Relaxed structures: PbTe

In PbTe, every Pb atom was replaced by Ca, Ge or Cd. Each began in the structure of PbTe, and the atoms and the lattice relaxed within its symmetry.

CdTe (Fm-3m), unstable to distortion according to a learned potential, relaxed in PBE (GPAW):
{"group": "Fm-3m", "cell": {"a": 6.108}, "sites": [["Cd", "4a", 0, 0, 0], ["Te", "4b", 0, 0, 0.5]]}

CaTe (Fm-3m), held on the lattice of PbTe, relaxed in PBE (GPAW):
{"group": "Fm-3m", "cell": {"a": 6.554}, "sites": [["Ca", "4a", 0, 0, 0], ["Te", "4b", 0, 0, 0.5]]}
